Computed properties of V5PtC2 (Immm)

V5PtC2 was derived from V5AuC2 (Immm) by replacing Au by Pt.

Method
r2SCAN: meta-GGA DFT (our DFT code), gave the structure
HSE06: hybrid DFT (our DFT code), relaxed for itself
PBEsol: plane-wave DFT (our DFT code), relaxed for itself
PET-MAD-S 1.6: machine-learned potential, relaxed for itself

Computing times, on virtual CPUs of a shared AMD EPYC server
Method | k-points | One run
r2SCAN (our DFT code) | 11×11×11 | 1.8 min on 1 CPU
r2SCAN (VASP) | 11×11×11 | not given
PBEsol (our DFT code) | 11×11×11 | 78 s on 1 CPU
r2SCAN+SOC (our DFT code) | 11×11×11 | 2.9 min on 2 CPUs
HSE06 (our DFT code) | 9×9×9 | 58 s on 8 CPUs
PET-MAD-S 1.6 | n/a | under 1 s on 1 CPU
One run is the wall time to compute the 8-atom cell from scratch, at fixed geometry with those k-points, plus any analysis of its bands, orbitals and charges, which differs between methods.

The formation energy's elemental references include diamond-cubic C. HSE06 tends to make a metal's bands too wide and its moments too large, so a GGA is often nearer to measurement. The density of states is a broadened average over interpolated bands, and can be 20% or more from the value at the Fermi level itself.

Structure
The crystal is orthorhombic (Immm). Its primitive cell in extended XYZ format, in Å:
8
Lattice="-3.0626 0 0 0 5.4473 0 1.5313 -2.7237 -5.4846" pbc="T T T"
C -1.531 2.724 -3.336
C 0 0 -2.149
V 0 0 0
V -1.531 4.119 -1.687
V 0 -1.395 -3.797
V -1.531 1.329 -1.687
V 0 1.395 -3.797
Pt 0 2.724 0

Properties
Formation energy (eV/atom): r2SCAN gives −0.528, HSE06 gives −0.566, PBEsol gives −0.486, PET-MAD-S 1.6 gives −0.557
Volume per atom (Å³): r2SCAN gives 11.44, HSE06 gives 11.27, PBEsol gives 11.21, PET-MAD-S 1.6 gives 11.44
Bulk modulus (GPa): PET-MAD-S 1.6 gives 234
Density of states at E_F (states/eV per atom): r2SCAN gives 0.91, HSE06 gives 0.55, PBEsol gives 0.93
Highest phonon at Γ (cm⁻¹): PBEsol gives 657, PET-MAD-S 1.6 gives 654

It has no band gap in r2SCAN, and the states at the Fermi level are mainly V d. It has none in HSE06 either.

Stability
At 0 K, PBEsol finds no imaginary vibration at the zone centre.